BaAuP (P-6m2)

This crystal was built from SrAuP (P-6m2) by replacing Sr by Ba.

Method
The geometry is from r2SCAN (VASP, 520 eV cutoff) under symmetry constraints. Values from PBEsol (VASP) and the machine-learned potential PET-OMat-S follow a separate relaxation.

Computing times, on virtual CPUs of a shared AMD EPYC server
Method | k-points | One run
r2SCAN (VASP) | 8×8×3 | not given
r2SCAN (GPAW) | 8×8×3 | 8.7 min on 8 CPUs
PBEsol (VASP) | 8×8×3 | not given
r2SCAN-L (VASP) | 8×8×3 | not given
HSE06 (VASP) | 8×8×4 | not given
PET-OMat-S | n/a | under 1 s on 1 CPU
One run is the wall time to compute the 9-atom cell from scratch, at fixed geometry with those k-points, plus any analysis of its bands, orbitals and charges, which differs between methods. HSE06 (VASP) takes its exact exchange from every second k-point along each axis.

The formation energy's elemental references include orthorhombic P. The density of states is a broadened average over interpolated bands, and can be 20% or more from the value at the Fermi level itself.

Structure
Hexagonal, P-6m2 (No. 187), with a = 4.417 Å, c = 13.709 Å
P 1f (2/3, 1/3, 1/2), 2h (1/3, 2/3, 0.1679)
Ba 1a (0, 0, 0), 2g (0, 0, 0.3337)
Au 1d (1/3, 2/3, 1/2), 2i (2/3, 1/3, 0.1662)

Properties
Formation energy (eV/atom): r2SCAN gives −1.042, PET-OMat-S gives −0.887
Volume per atom (Å³): r2SCAN gives 25.73, PBEsol gives 24.76, PET-OMat-S gives 26.42
Bulk modulus (GPa): PET-OMat-S gives 62
Density of states at E_F (states/eV per atom): r2SCAN gives 0.08, PBEsol gives 0.16

It has no band gap in r2SCAN. It has none in HSE06 either.

Experiment
A sample of this composition has been made, with a cell that fits P63/mmc (Nuss et al., 2009).

Stability
At 0 K, PET-OMat-S finds no imaginary vibration in a supercell of 36 atoms.